MgB2Si2 (Pnnm)

MgB2Si2 was built from MgB2C2 (Pnnm) by replacing C by Si.

r2SCAN: meta-GGA DFT (VASP), gave the structure
PBEsol: plane-wave DFT (VASP), relaxed for itself
MACE-MPA-0: machine-learned potential, relaxed for itself

Computing times, on virtual CPUs of a shared server
Method | k-points | One run
r2SCAN (VASP) | 7×4×11 | not given
r2SCAN (GPAW) | 7×4×11 | 2.3 min on 8 CPUs
PBEsol (VASP) | 7×4×11 | not given
rSCAN (Quantum ESPRESSO) | 7×4×11 | not given
MACE-MPA-0 | n/a | under 1 s on 1 CPU
One run is the wall time to compute the 10-atom cell from scratch, at fixed geometry with those k-points, plus any analysis of its bands, orbitals and charges, which differs between methods.

An atom moved by 1.1 Å as the cell relaxed, so its bonds may not be those that it was built with. The cell's proportions changed by 24% as it relaxed. The density of states is a broadened average over interpolated bands, and can be 20% or more from the value at the Fermi level itself.

Property | r2SCAN | PBEsol | MACE-MPA-0
Formation energy (eV/atom) | 0.138 | 0.151 | 0.107
Volume per atom (Å³) | 13.73 | 13.57 | 13.34
Bulk modulus (GPa) | n/a | n/a | 115
Density of states at E_F (states/eV per atom) | 0.19 | 0.25 | n/a
Highest phonon at Γ (cm⁻¹) | n/a | 747 | 611

It has no band gap in r2SCAN, and the states at the Fermi level are mainly B p and Si p.

At 0 K, PBEsol finds no imaginary vibration at the zone centre. In r2SCAN it is unstable against its elements.

data_MgB2Si2
_symmetry_space_group_name_H-M 'Pnnm'
_symmetry_Int_Tables_number 58
_cell_length_a 5.631
_cell_length_b 7.175
_cell_length_c 3.399
_cell_angle_alpha 90
_cell_angle_beta 90
_cell_angle_gamma 90
loop_
_atom_site_label
_atom_site_fract_x
_atom_site_fract_y
_atom_site_fract_z
B1 0.2491 0.7023 0
Si1 0.4334 0.1825 0
Mg1 0 0 0